Relaxed structures: Hf2Cr3Mn

One point defect at a time was put into Hf2Cr3Mn: Cr vacancy; Hf vacancy. The perfect cell has 24 atoms. Its lattice was held, and the atoms relaxed.

Hf2Cr3Mn (R-3m), relaxed in PBEsol:
{"group": "R-3m", "cell": {"a": 4.927, "c": 12.091}, "sites": [["Cr", "9d", 0, 0.5, 0.5], ["Hf", "6c", 0, 0, 0.3745], ["Mn", "3a", 0, 0, 0]]}

Hf2Cr3Mn (R-3m), relaxed in r2SCAN+rVV10:
{"group": "R-3m", "cell": {"a": 4.948, "c": 12.12}, "sites": [["Cr", "9d", 0, 0.5, 0.5], ["Hf", "6c", 0, 0, 0.3746], ["Mn", "3a", 0, 0, 0]]}

A neutral Cr vacancy in Hf2Cr3Mn (R-3m), 24-atom cell, relaxed in r2SCAN:
{"group": "C2/m", "cell": {"a": 9.923, "b": 9.925, "c": 7.017, "beta": 90.02}, "sites": [["Cr", "2b", 0, 0.5, 0], ["Cr", "4f", 0.25, 0.25, 0.5], ["Cr", "8j", 0.125, 0.3738, 0.7509], ["Cr", "8j", 0.1285, 0.1194, 0.7557], ["Hf", "4i", 0.1242, 0.5, 0.3751], ["Hf", "4i", 0.1258, 0, 0.3786], ["Hf", "8j", 0.1263, 0.2509, 0.1272], ["Mn", "4h", 0, 0.2489, 0.5], ["Mn", "4i", 0.2476, 0, 0.9919]]}

A neutral Cr vacancy in Hf2Cr3Mn (R-3m), 24-atom cell, relaxed in PBEsol:
{"group": "C2/m", "cell": {"a": 9.866, "b": 9.854, "c": 6.972, "beta": 90.1}, "sites": [["Cr", "2b", 0, 0.5, 0], ["Cr", "4f", 0.25, 0.25, 0.5], ["Cr", "8j", 0.1251, 0.3737, 0.2489], ["Cr", "8j", 0.1274, 0.1197, 0.2439], ["Hf", "4i", 0.1243, 0.5, 0.6249], ["Hf", "4i", 0.1259, 0, 0.6217], ["Hf", "8j", 0.1262, 0.2508, 0.8728], ["Mn", "4h", 0, 0.2486, 0.5], ["Mn", "4i", 0.2472, 0, 0.0067]]}

A neutral Cr vacancy in Hf2Cr3Mn (R-3m), 24-atom cell, relaxed in r2SCAN+rVV10:
{"group": "C2/m", "cell": {"a": 9.896, "b": 9.896, "c": 6.998, "beta": 90.0}, "sites": [["Cr", "2b", 0, 0.5, 0], ["Cr", "4f", 0.25, 0.25, 0.5], ["Cr", "8j", 0.125, 0.3738, 0.2491], ["Cr", "8j", 0.1281, 0.1194, 0.244], ["Hf", "4i", 0.1243, 0.5, 0.625], ["Hf", "4i", 0.1258, 0, 0.6216], ["Hf", "8j", 0.1263, 0.2508, 0.8728], ["Mn", "4h", 0, 0.2489, 0.5], ["Mn", "4i", 0.2473, 0, 0.0075]]}

A neutral Hf vacancy in Hf2Cr3Mn (R-3m), 24-atom cell, relaxed in r2SCAN:
{"group": "R3m", "cell": {"a": 9.925, "c": 12.152}, "sites": [["Cr", "9b", 0.0848, 0.1695, 0.1658], ["Cr", "9b", 0.1638, 0.0819, 0.8352], ["Cr", "18c", 0.0041, 0.2526, 0.4992], ["Hf", "3a", 0, 0, 0.619], ["Hf", "9b", 0.1667, 0.3335, 0.7081], ["Hf", "9b", 0.174, 0.348, 0.9619], ["Mn", "3a", 0, 0, 0.0016], ["Mn", "9b", 0.1678, 0.3357, 0.3323]]}

A neutral Hf vacancy in Hf2Cr3Mn (R-3m), 24-atom cell, relaxed in PBEsol:
{"group": "R3m", "cell": {"a": 9.854, "c": 12.091}, "sites": [["Cr", "9b", 0.0845, 0.169, 0.1657], ["Cr", "9b", 0.164, 0.082, 0.835], ["Cr", "18c", 0.0035, 0.2521, 0.4993], ["Hf", "3a", 0, 0, 0.6189], ["Hf", "9b", 0.1668, 0.3336, 0.7081], ["Hf", "9b", 0.174, 0.348, 0.9619], ["Mn", "3a", 0, 0, 0.0006], ["Mn", "9b", 0.1677, 0.3355, 0.3327]]}

A neutral Hf vacancy in Hf2Cr3Mn (R-3m), 24-atom cell, relaxed in r2SCAN+rVV10:
{"group": "R3m", "cell": {"a": 9.896, "c": 12.12}, "sites": [["Cr", "9b", 0.082, 0.164, 0.1649], ["Cr", "9b", 0.1693, 0.0846, 0.8341], ["Cr", "18c", 0.0849, 0.4144, 0.1675], ["Hf", "3a", 0, 0, 0.381], ["Hf", "9b", 0.0002, 0.5001, 0.6252], ["Hf", "9b", 0.0146, 0.5073, 0.3715], ["Mn", "3a", 0, 0, 0.9987], ["Mn", "9b", 0.0022, 0.5011, 0.0009]]}
